Relaxed structures: Ba2Pt4In3Ga

In Ba2Pt4In3Ga, every Pt atom was replaced by Ni, Cu, Ag or Ir. Each began in the structure of Ba2Pt4In3Ga, and the atoms and the lattice relaxed within its symmetry.

Ba2Pt4In3Ga (P-4m2), unstable to distortion according to a learned potential, relaxed in r2SCAN (GPAW):
{"group": "P-4m2", "cell": {"a": 4.771, "c": 10.48}, "sites": [["Ba", "2g", 0, 0.5, 0.243], ["Ga", "1d", 0, 0, 0.5], ["In", "1c", 0.5, 0.5, 0.5], ["In", "2g", 0, 0.5, 0.8773], ["Pt", "1a", 0, 0, 0], ["Pt", "1b", 0.5, 0.5, 0], ["Pt", "2g", 0, 0.5, 0.6166]]}

Ba2Pt4In3Ga (P-4m2), unstable to distortion according to a learned potential, relaxed in TM (VASP):
{"group": "P-4m2", "cell": {"a": 4.696, "c": 10.534}, "sites": [["Ba", "2g", 0, 0.5, 0.244], ["Ga", "1d", 0, 0, 0.5], ["In", "1c", 0.5, 0.5, 0.5], ["In", "2g", 0, 0.5, 0.8748], ["Pt", "1a", 0, 0, 0], ["Pt", "1b", 0.5, 0.5, 0], ["Pt", "2g", 0, 0.5, 0.6188]]}

Ba2Ir4In3Ga (P-4m2), unstable to distortion according to a learned potential, relaxed in r2SCAN (GPAW):
{"group": "P-4m2", "cell": {"a": 4.621, "c": 10.699}, "sites": [["Ba", "2g", 0, 0.5, 0.2402], ["Ga", "1d", 0, 0, 0.5], ["In", "1c", 0.5, 0.5, 0.5], ["In", "2g", 0, 0.5, 0.8727], ["Ir", "1a", 0, 0, 0], ["Ir", "1b", 0.5, 0.5, 0], ["Ir", "2g", 0, 0.5, 0.6173]]}

Ba2Ir4In3Ga (P-4m2), unstable to distortion according to a learned potential, relaxed in TM (VASP):
{"group": "P-4m2", "cell": {"a": 4.575, "c": 10.687}, "sites": [["Ba", "2g", 0, 0.5, 0.2403], ["Ga", "1d", 0, 0, 0.5], ["In", "1c", 0.5, 0.5, 0.5], ["In", "2g", 0, 0.5, 0.8713], ["Ir", "1a", 0, 0, 0], ["Ir", "1b", 0.5, 0.5, 0], ["Ir", "2g", 0, 0.5, 0.6189]]}

Ba2Ni4In3Ga (P-4m2), held on the lattice of Ba2Pt4In3Ga, relaxed in PBEsol (VASP):
{"group": "P-4m2", "cell": {"a": 4.707, "c": 10.458}, "sites": [["Ba", "2g", 0, 0.5, 0.2404], ["Ga", "1d", 0, 0, 0.5], ["In", "1c", 0.5, 0.5, 0.5], ["In", "2g", 0, 0.5, 0.8867], ["Ni", "1a", 0, 0, 0], ["Ni", "1b", 0.5, 0.5, 0], ["Ni", "2g", 0, 0.5, 0.611]]}
